Relaxed structures: Hg2STe

The amount of Br in strained Hg2STe was varied, by putting it in place of one S atom in cells of 32 and 16 atoms. In each cell the atoms and the lattice normal to the strained plane relaxed.

Hg2STe (P-4m2), under -0.5% of biaxial strain in the (001) plane, relaxed in r2SCAN (our DFT code):
{"group": "P-4m2", "cell": {"a": 4.461, "c": 6.166}, "sites": [["Hg", "2g", 0, 0.5, 0.2224], ["S", "1a", 0, 0, 0], ["Te", "1c", 0.5, 0.5, 0.5]]}

Hg2STe (P-4m2), under -0.5% of biaxial strain in the (001) plane, relaxed in PBE+D3(BJ) (SIESTA):
{"group": "P-4m2", "cell": {"a": 4.461, "c": 6.141}, "sites": [["Hg", "2g", 0, 0.5, 0.2201], ["S", "1a", 0, 0, 0], ["Te", "1c", 0.5, 0.5, 0.5]]}

Br substituting for S in Hg2STe (P-4m2), under -0.5% of biaxial strain in the (001) plane, 12.5% Br, relaxed in PBE (our DFT code):
{"group": "I-42m", "cell": {"a": 12.618, "c": 12.95}, "sites": [["Br", "2a", 0, 0, 0], ["Hg", "8i", 0.1213, 0.1213, 0.6126], ["Hg", "8i", 0.1493, 0.1493, 0.1257], ["Hg", "16j", 0.1198, 0.3744, 0.3881], ["S", "2b", 0, 0, 0.5], ["S", "4c", 0, 0.5, 0], ["S", "8i", 0.2435, 0.2435, 0.4962], ["Te", "16j", 0.003, 0.2511, 0.7515]]}

Br substituting for S in Hg2STe (P-4m2), under -0.5% of biaxial strain in the (001) plane, 12.5% Br, relaxed in r2SCAN (our DFT code):
{"group": "I-42m", "cell": {"a": 12.618, "c": 12.59}, "sites": [["Br", "2a", 0, 0, 0], ["Hg", "8i", 0.1213, 0.1213, 0.612], ["Hg", "8i", 0.1505, 0.1505, 0.125], ["Hg", "16j", 0.1185, 0.374, 0.3878], ["S", "2b", 0, 0, 0.5], ["S", "4c", 0, 0.5, 0], ["S", "8i", 0.2425, 0.2425, 0.4947], ["Te", "16j", 0.0033, 0.2504, 0.7528]]}

Br substituting for S in Hg2STe (P-4m2), under -0.5% of biaxial strain in the (001) plane, 12.5% Br, relaxed in PBE+D3(BJ) (SIESTA):
{"group": "I-42m", "cell": {"a": 12.618, "c": 12.497}, "sites": [["Br", "2a", 0, 0, 0], ["Hg", "8i", 0.1212, 0.1212, 0.6128], ["Hg", "8i", 0.1459, 0.1459, 0.1197], ["Hg", "16j", 0.1181, 0.3722, 0.3893], ["S", "2b", 0, 0, 0.5], ["S", "4c", 0, 0.5, 0], ["S", "8i", 0.2419, 0.2419, 0.4944], ["Te", "16j", 0.0042, 0.2506, 0.7544]]}

Br substituting for S in Hg2STe (P-4m2), under -0.5% of biaxial strain in the (001) plane, 25% Br, relaxed in PBE (our DFT code):
{"group": "I-4m2", "cell": {"a": 8.922, "c": 13.198}, "sites": [["Br", "2a", 0, 0, 0], ["Hg", "8i", 0, 0.2474, 0.6041], ["Hg", "8i", 0, 0.2825, 0.1325], ["S", "2b", 0, 0, 0.5], ["S", "4f", 0, 0.5, 0.0017], ["Te", "8h", 0.2401, 0.2599, 0.75]]}

Br substituting for S in Hg2STe (P-4m2), under -0.5% of biaxial strain in the (001) plane, 25% Br, relaxed in r2SCAN (our DFT code):
{"group": "I-4m2", "cell": {"a": 8.922, "c": 12.839}, "sites": [["Br", "2a", 0, 0, 0], ["Hg", "8i", 0, 0.2472, 0.603], ["Hg", "8i", 0, 0.2833, 0.1334], ["S", "2b", 0, 0, 0.5], ["S", "4f", 0, 0.5, 0.0011], ["Te", "8h", 0.2402, 0.2598, 0.75]]}

Br substituting for S in Hg2STe (P-4m2), under -0.5% of biaxial strain in the (001) plane, 25% Br, relaxed in PBE+D3(BJ) (SIESTA):
{"group": "I-4m2", "cell": {"a": 8.922, "c": 12.734}, "sites": [["Br", "2a", 0, 0, 0], ["Hg", "8i", 0, 0.2477, 0.6029], ["Hg", "8i", 0, 0.2784, 0.1301], ["S", "2b", 0, 0, 0.5], ["S", "4f", 0, 0.5, 0.0004], ["Te", "8h", 0.2398, 0.2602, 0.75]]}
